Relaxed structures: Sr19LaPd8In4

A second La atom was put on Sr sites at different distances from the first, in La-doped Sr5Pd2In. All runs used one cell of 32 atoms, in which the atoms and the lattice relaxed.

Sr19LaPd8In4 (Cm), relaxed in r2SCAN:
{"group": "Cm", "cell": {"a": 15.395, "b": 11.861, "c": 11.815, "beta": 90.3}, "sites": [["In", "4b", 0.0019, 0.2509, 0.0002], ["In", "4b", 0.4953, 0.2555, 0.4983], ["La", "2a", 0.3764, 0.5, 0.4219], ["Pd", "2a", 0.2493, 0, 0.3695], ["Pd", "2a", 0.2501, 0, 0.131], ["Pd", "2a", 0.2513, 0.5, 0.8644], ["Pd", "2a", 0.2569, 0.5, 0.621], ["Pd", "4b", 0.2497, 0.1191, 0.7504], ["Pd", "4b", 0.2544, 0.3818, 0.2576], ["Sr", "2a", 0.1111, 0, 0.5798], ["Sr", "2a", 0.1118, 0.5, 0.4208], ["Sr", "2a", 0.115, 0, 0.9201], ["Sr", "2a", 0.1159, 0.5, 0.079], ["Sr", "2a", 0.3855, 0, 0.5811], ["Sr", "2a", 0.3871, 0, 0.9207], ["Sr", "2a", 0.3879, 0.5, 0.0797], ["Sr", "4b", 0.1128, 0.1685, 0.2503], ["Sr", "4b", 0.1144, 0.33, 0.7491], ["Sr", "4b", 0.2484, 0.246, 0.5004], ["Sr", "4b", 0.251, 0.2495, 0.9992], ["Sr", "4b", 0.3862, 0.17, 0.2503], ["Sr", "4b", 0.3866, 0.3292, 0.7498]]}

Sr19LaPd8In4 (Cm), relaxed in PBEsol:
{"group": "Cm", "cell": {"a": 15.124, "b": 11.706, "c": 11.659, "beta": 90.29}, "sites": [["In", "4b", 0.0019, 0.251, 0.0002], ["In", "4b", 0.4952, 0.2557, 0.4981], ["La", "2a", 0.3762, 0.5, 0.4212], ["Pd", "2a", 0.2494, 0, 0.3706], ["Pd", "2a", 0.2499, 0, 0.1295], ["Pd", "2a", 0.2512, 0.5, 0.866], ["Pd", "2a", 0.2567, 0.5, 0.6202], ["Pd", "4b", 0.2497, 0.1204, 0.7504], ["Pd", "4b", 0.2547, 0.3806, 0.2579], ["Sr", "2a", 0.1115, 0, 0.5806], ["Sr", "2a", 0.1121, 0.5, 0.4197], ["Sr", "2a", 0.115, 0, 0.9191], ["Sr", "2a", 0.1163, 0.5, 0.0798], ["Sr", "2a", 0.3855, 0, 0.5819], ["Sr", "2a", 0.3867, 0, 0.9198], ["Sr", "2a", 0.3876, 0.5, 0.0811], ["Sr", "4b", 0.1131, 0.1677, 0.2501], ["Sr", "4b", 0.1146, 0.331, 0.7489], ["Sr", "4b", 0.2484, 0.2462, 0.5005], ["Sr", "4b", 0.2509, 0.2496, 0.9991], ["Sr", "4b", 0.3861, 0.169, 0.2502], ["Sr", "4b", 0.3864, 0.3302, 0.7498]]}

Sr9LaPd4In2 (P1), close pair, relaxed in r2SCAN:
32
Lattice="-4.2122 4.1627 7.722 4.1652 -4.1769 7.7041 8.3503 8.3126 -0.0334" pbc="T T T"
Sr 8.347 8.308 -0.019
Sr 2.754 1.404 2.085
Sr 5.591 6.905 2.071
In 4.103 4.185 3.788
In 8.343 8.3 3.855
Sr 5.598 1.419 5.549
Sr 2.721 6.887 5.54
Sr 2.741 -1.427 5.64
Sr 1.407 2.749 5.574
Sr 6.883 5.548 5.594
Sr 5.561 9.725 5.61
Pd -1.002 3.172 7.715
Pd 1.113 5.073 7.7
Pd 9.283 5.102 7.696
Pd 5.055 7.176 7.691
Sr 0.007 8.291 7.67
Sr 8.314 8.299 7.681
Pd 3.156 9.291 7.684
Pd 5.207 -0.921 7.752
Pd 3.294 1.166 7.756
Pd 7.161 3.136 7.785
La 4.104 4.182 7.752
La 5.604 1.417 9.639
Sr 2.737 -1.423 9.833
Sr 1.367 2.716 9.833
Sr 6.909 5.575 9.809
Sr 2.711 6.929 9.812
Sr 5.558 9.724 9.8
In 4.166 4.091 11.427
In -0.038 -0.003 11.608
Sr 2.742 1.375 13.306
Sr 5.542 6.895 13.309

Sr9LaPd4In2 (P1), close pair, relaxed in PBEsol:
32
Lattice="-4.1522 4.1064 7.5869 4.1096 -4.1209 7.5716 8.2368 8.2024 -0.031" pbc="T T T"
Sr 8.234 8.197 -0.02
Sr 2.726 1.377 2.047
Sr 5.506 6.821 2.033
In 4.043 4.13 3.731
In 8.231 8.188 3.783
Sr 2.712 -1.398 5.546
Sr 5.516 1.39 5.458
Sr 1.377 2.716 5.481
Sr 6.8 5.468 5.496
Sr 2.688 6.805 5.45
Sr 5.48 9.583 5.512
Sr 0.006 8.182 7.543
Sr 8.203 8.186 7.548
Pd 5.151 -0.914 7.625
Pd 3.241 1.164 7.625
Pd -0.999 3.115 7.578
Pd 7.059 3.092 7.646
La 4.054 4.126 7.612
Pd 1.112 5.014 7.571
Pd 9.172 5.05 7.561
Pd 4.997 7.064 7.559
Pd 3.103 9.176 7.552
La 5.524 1.394 9.477
Sr 6.828 5.494 9.639
Sr 2.682 6.842 9.645
Sr 5.479 9.584 9.623
Sr 2.714 -1.391 9.657
Sr 1.343 2.686 9.662
In 4.113 4.035 11.222
In -0.035 -0.003 11.409
Sr 2.717 1.351 13.081
Sr 5.458 6.809 13.083

Sr9LaPd4In2 (P1), middle pair, relaxed in r2SCAN:
32
Lattice="-4.209 4.1809 7.7073 4.1468 -4.1816 7.6736 8.3609 8.3674 -0.0342" pbc="T T T"
La 5.618 6.918 1.948
Sr 2.76 1.421 2.088
In 4.146 4.276 3.714
In 8.291 8.326 3.809
Sr 5.581 1.435 5.542
Sr 2.748 6.944 5.533
Sr 2.728 -1.414 5.619
Sr 1.401 2.765 5.574
Sr 6.89 5.616 5.577
Sr 5.569 9.782 5.583
Sr -0.012 8.295 7.628
Pd 5.196 -0.928 7.731
Pd 3.224 1.056 7.733
Pd -1.018 3.178 7.689
Sr -4.176 4.198 7.693
Sr 4.115 4.228 7.675
Pd 9.334 5.067 7.747
Pd 0.975 5.17 7.666
Pd 5.107 7.414 7.678
Sr 8.305 8.378 7.695
Pd 7.31 3.062 7.815
Pd 3.078 9.446 7.794
La 5.587 1.427 9.622
Sr 2.722 -1.433 9.807
Sr 1.387 2.76 9.781
Sr 6.895 5.609 9.78
Sr 2.72 6.955 9.772
Sr 5.562 9.808 9.786
In 4.167 4.12 11.442
In -0.052 0.012 11.564
Sr 2.727 1.401 13.242
Sr 5.536 6.938 13.256

Sr9LaPd4In2 (P1), middle pair, relaxed in PBEsol:
32
Lattice="-4.154 4.1258 7.5664 4.0956 -4.1279 7.5358 8.2512 8.2551 -0.0327" pbc="T T T"
La 5.535 6.833 1.91
Sr 2.734 1.392 2.051
In 4.09 4.221 3.644
In 8.18 8.214 3.734
Sr 5.498 1.405 5.446
Sr 2.718 6.86 5.44
Sr 2.698 -1.388 5.521
Sr 1.372 2.733 5.476
Sr 6.81 5.53 5.477
Sr 5.487 9.643 5.481
Pd -1.018 3.121 7.548
Sr 4.066 4.168 7.533
Pd 0.973 5.111 7.53
Pd 5.057 7.299 7.54
Sr -0.014 8.19 7.492
Pd 5.144 -0.925 7.598
Pd 3.175 1.056 7.599
Pd 9.232 5.01 7.609
Sr 8.198 8.261 7.555
Pd 3.026 9.329 7.645
Pd 7.212 3.012 7.671
La 5.51 1.399 9.449
Sr 2.702 -1.402 9.627
Sr 1.362 2.731 9.603
Sr 6.819 5.519 9.601
Sr 2.693 6.869 9.594
Sr 5.481 9.667 9.603
In 4.115 4.059 11.234
In -0.049 0.012 11.352
Sr 2.697 1.373 13.01
Sr 5.454 6.853 13.014
Sr -0.031 0.015 15.09

Sr9LaPd4In2 (C2/m), far pair, relaxed in r2SCAN:
{"group": "C2/m", "cell": {"a": 15.38, "b": 11.848, "c": 11.784, "beta": 90.67}, "sites": [["In", "8j", 0.2428, 0.2431, 0.2482], ["La", "4i", 0.1244, 0, 0.1735], ["Pd", "4g", 0, 0.1174, 0], ["Pd", "4h", 0, 0.3809, 0.5], ["Pd", "4i", 0.0007, 0.5, 0.8805], ["Pd", "4i", 0.0048, 0, 0.3747], ["Sr", "4i", 0.1346, 0.5, 0.3312], ["Sr", "4i", 0.1399, 0.5, 0.671], ["Sr", "4i", 0.1403, 0, 0.83], ["Sr", "8j", 0.0023, 0.2537, 0.7491], ["Sr", "8j", 0.1359, 0.1705, 0.5014], ["Sr", "8j", 0.1368, 0.3307, 0.9998]]}

Sr9LaPd4In2 (started in C2/m), far pair, relaxed in PBEsol:
{"group": "Cm", "cell": {"a": 15.102, "b": 11.695, "c": 11.624, "beta": 90.62}, "sites": [["In", "4b", 0.0071, 0.2571, 0.0019], ["In", "4b", 0.4929, 0.2571, 0.4981], ["La", "2a", 0.1255, 0.5, 0.0773], ["La", "2a", 0.3744, 0.5, 0.4228], ["Pd", "2a", 0.2452, 0.5, 0.8765], ["Pd", "2a", 0.2497, 0, 0.3708], ["Pd", "2a", 0.2504, 0, 0.1291], ["Pd", "2a", 0.2547, 0.5, 0.6235], ["Pd", "4b", 0.25, 0.3814, 0.25], ["Pd", "4b", 0.25, 0.1204, 0.75], ["Sr", "2a", 0.1101, 0.5, 0.4184], ["Sr", "2a", 0.1108, 0, 0.5799], ["Sr", "2a", 0.1152, 0, 0.9179], ["Sr", "2a", 0.3848, 0, 0.5821], ["Sr", "2a", 0.3892, 0, 0.9201], ["Sr", "2a", 0.3898, 0.5, 0.0816], ["Sr", "4b", 0.1133, 0.1682, 0.2501], ["Sr", "4b", 0.1142, 0.3307, 0.7485], ["Sr", "4b", 0.248, 0.2466, 0.5007], ["Sr", "4b", 0.252, 0.2467, 0.9993], ["Sr", "4b", 0.3857, 0.3307, 0.7515], ["Sr", "4b", 0.3868, 0.1682, 0.2499]]}
